Relaxed structures: In3As2Sb

Shear strain was applied to In3As2Sb between [1-100] and [0001]. The strain is the decrease of the right angle between them, in hundredths of a radian. Indices refer to the conventional cell of the ordered crystal (P3m1). Only the atoms relaxed in the strained cells.

In3As2Sb (P3m1), relaxed in PBEsol (VASP):
{"group": "P3m1", "cell": {"a": 4.399, "c": 21.715}, "sites": [["As", "1a", 0, 0, 0.2824], ["As", "1a", 0, 0, 0.9621], ["As", "1c", "2/3", "1/3", 0.1222], ["As", "1c", "2/3", "1/3", 0.8017], ["In", "1a", 0, 0, 0.1599], ["In", "1a", 0, 0, 0.5009], ["In", "1a", 0, 0, 0.8401], ["In", "1c", "2/3", "1/3", 0.0001], ["In", "1c", "2/3", "1/3", 0.3202], ["In", "1c", "2/3", "1/3", 0.6805], ["Sb", "1a", 0, 0, 0.6301], ["Sb", "1c", "2/3", "1/3", 0.4508]]}

In3As2Sb (P3m1), +1.2% shear strain between [1-100] and [0001], relaxed in PBEsol (VASP):
{"group": "Cm", "cell": {"a": 7.62, "b": 4.399, "c": 21.716, "beta": 90.69}, "sites": [["As", "2a", 0.0004, 0, 0.2824], ["As", "2a", 0.3326, 0, 0.8017], ["As", "2a", 0.3332, 0, 0.1222], ["As", "2a", 0.4996, 0.5, 0.9621], ["In", "2a", 0.0001, 0, 0.8401], ["In", "2a", 0.0007, 0, 0.5009], ["In", "2a", 0.0007, 0, 0.1599], ["In", "2a", 0.3331, 0, 0.6805], ["In", "2a", 0.3338, 0, 0], ["In", "2a", 0.3347, 0, 0.3202], ["Sb", "2a", 0.3327, 0, 0.4508], ["Sb", "2a", 0.4985, 0.5, 0.6301]]}

In3As2Sb (P3m1), +2.4% shear strain between [1-100] and [0001], relaxed in PBEsol (VASP):
{"group": "Cm", "cell": {"a": 7.62, "b": 4.399, "c": 21.717, "beta": 91.38}, "sites": [["As", "2a", 0.001, 0, 0.2824], ["As", "2a", 0.3317, 0, 0.8017], ["As", "2a", 0.3331, 0, 0.1222], ["As", "2a", 0.499, 0.5, 0.9621], ["In", "2a", 0.0002, 0, 0.8401], ["In", "2a", 0.0015, 0, 0.1599], ["In", "2a", 0.0015, 0, 0.5009], ["In", "2a", 0.3327, 0, 0.6805], ["In", "2a", 0.3342, 0, 0], ["In", "2a", 0.3362, 0, 0.3202], ["Sb", "2a", 0.3322, 0, 0.4508], ["Sb", "2a", 0.4968, 0.5, 0.63]]}

In3As2Sb (P3m1), +3.6% shear strain between [1-100] and [0001], relaxed in PBEsol (VASP):
{"group": "Cm", "cell": {"a": 7.621, "b": 4.399, "c": 21.719, "beta": 92.06}, "sites": [["As", "2a", 0.0014, 0, 0.2824], ["As", "2a", 0.331, 0, 0.8017], ["As", "2a", 0.3331, 0, 0.1222], ["As", "2a", 0.4985, 0.5, 0.962], ["In", "2a", 0.0002, 0, 0.8401], ["In", "2a", 0.0023, 0, 0.16], ["In", "2a", 0.0024, 0, 0.5009], ["In", "2a", 0.3322, 0, 0.6805], ["In", "2a", 0.3345, 0, 0], ["In", "2a", 0.3376, 0, 0.3202], ["Sb", "2a", 0.3318, 0, 0.4508], ["Sb", "2a", 0.4951, 0.5, 0.63]]}
